Relaxed structures: NaLiHg2I6

In NaLiHg2I6, every Hg atom was replaced by Mg, Zn or Cd. Each began in the structure of NaLiHg2I6, and the atoms and the lattice relaxed within its symmetry.

NaLiHg2I6 (Cm), relaxed in r2SCAN+D3(BJ):
{"group": "Cm", "cell": {"a": 19.022, "b": 4.521, "c": 8.822, "beta": 102.33}, "sites": [["Hg", "2a", 0.1004, 0.5, 0.812], ["Hg", "2a", 0.408, 0, 0.184], ["I", "2a", 0.0012, 0, 0.2607], ["I", "2a", 0.0042, 0, 0.7677], ["I", "2a", 0.1644, 0.5, 0.5548], ["I", "2a", 0.1765, 0.5, 0.1153], ["I", "2a", 0.3157, 0, 0.8994], ["I", "2a", 0.3264, 0, 0.4216], ["Li", "2a", 0.167, 0, 0.314], ["Na", "2a", 0.3361, 0.5, 0.6705]]}

NaLiMg2I6 (Cm), relaxed in PBEsol:
{"group": "Cm", "cell": {"a": 19.244, "b": 4.429, "c": 8.706, "beta": 102.38}, "sites": [["I", "2a", 0.0091, 0, 0.7562], ["I", "2a", 0.1662, 0.5, 0.5579], ["I", "2a", 0.169, 0.5, 0.1051], ["I", "2a", 0.3219, 0, 0.9148], ["I", "2a", 0.3256, 0, 0.4182], ["I", "2a", 0.4975, 0.5, 0.2515], ["Li", "2a", 0.167, 0, 0.3151], ["Mg", "2a", 0.098, 0.5, 0.802], ["Mg", "2a", 0.4087, 0, 0.2004], ["Na", "2a", 0.337, 0.5, 0.6789]]}

NaLiMg2I6 (Cm), relaxed in r2SCAN+D3(BJ):
{"group": "Cm", "cell": {"a": 19.243, "b": 4.436, "c": 8.731, "beta": 102.46}, "sites": [["I", "2a", 0.0065, 0, 0.7554], ["I", "2a", 0.1656, 0.5, 0.5617], ["I", "2a", 0.1686, 0.5, 0.1007], ["I", "2a", 0.3247, 0, 0.916], ["I", "2a", 0.3277, 0, 0.4199], ["I", "2a", 0.4984, 0.5, 0.2522], ["Li", "2a", 0.1679, 0, 0.3129], ["Mg", "2a", 0.0951, 0.5, 0.8005], ["Mg", "2a", 0.4101, 0, 0.202], ["Na", "2a", 0.3354, 0.5, 0.6786]]}

NaLiZn2I6 (Cm), relaxed in PBEsol:
{"group": "Cm", "cell": {"a": 19.121, "b": 4.28, "c": 8.461, "beta": 101.18}, "sites": [["I", "2a", 0.0137, 0, 0.7621], ["I", "2a", 0.1679, 0.5, 0.5686], ["I", "2a", 0.168, 0.5, 0.0932], ["I", "2a", 0.3234, 0, 0.4073], ["I", "2a", 0.3277, 0, 0.9233], ["I", "2a", 0.4918, 0.5, 0.2535], ["Li", "2a", 0.1586, 0, 0.3122], ["Na", "2a", 0.3433, 0.5, 0.6766], ["Zn", "2a", 0.0972, 0.5, 0.8023], ["Zn", "2a", 0.4082, 0, 0.2009]]}

NaLiZn2I6 (Cm), relaxed in r2SCAN+D3(BJ):
{"group": "Cm", "cell": {"a": 19.063, "b": 4.304, "c": 8.514, "beta": 101.76}, "sites": [["I", "2a", 0.0108, 0, 0.758], ["I", "2a", 0.1669, 0.5, 0.5704], ["I", "2a", 0.1673, 0.5, 0.0917], ["I", "2a", 0.3269, 0, 0.4116], ["I", "2a", 0.3285, 0, 0.9239], ["I", "2a", 0.4941, 0.5, 0.2525], ["Li", "2a", 0.1598, 0, 0.3107], ["Na", "2a", 0.3407, 0.5, 0.678], ["Zn", "2a", 0.0952, 0.5, 0.8008], ["Zn", "2a", 0.4098, 0, 0.2023]]}

NaLiCd2I6 (Cm), relaxed in PBEsol:
{"group": "Cm", "cell": {"a": 19.259, "b": 4.475, "c": 8.729, "beta": 102.53}, "sites": [["Cd", "2a", 0.0987, 0.5, 0.8045], ["Cd", "2a", 0.4084, 0, 0.1975], ["I", "2a", 0.0069, 0, 0.7559], ["I", "2a", 0.1668, 0.5, 0.5547], ["I", "2a", 0.1729, 0.5, 0.1106], ["I", "2a", 0.3179, 0, 0.909], ["I", "2a", 0.3248, 0, 0.4218], ["I", "2a", 0.4996, 0.5, 0.2519], ["Li", "2a", 0.1666, 0, 0.3148], ["Na", "2a", 0.3373, 0.5, 0.6794]]}

NaLiCd2I6 (Cm), relaxed in r2SCAN+D3(BJ):
{"group": "Cm", "cell": {"a": 19.241, "b": 4.494, "c": 8.803, "beta": 102.67}, "sites": [["Cd", "2a", 0.097, 0.5, 0.8047], ["Cd", "2a", 0.4092, 0, 0.1968], ["I", "2a", 0.0013, 0, 0.2526], ["I", "2a", 0.004, 0, 0.7566], ["I", "2a", 0.1657, 0.5, 0.5569], ["I", "2a", 0.1731, 0.5, 0.1091], ["I", "2a", 0.3192, 0, 0.9077], ["I", "2a", 0.3272, 0, 0.4241], ["Li", "2a", 0.1681, 0, 0.3137], ["Na", "2a", 0.335, 0.5, 0.6777]]}
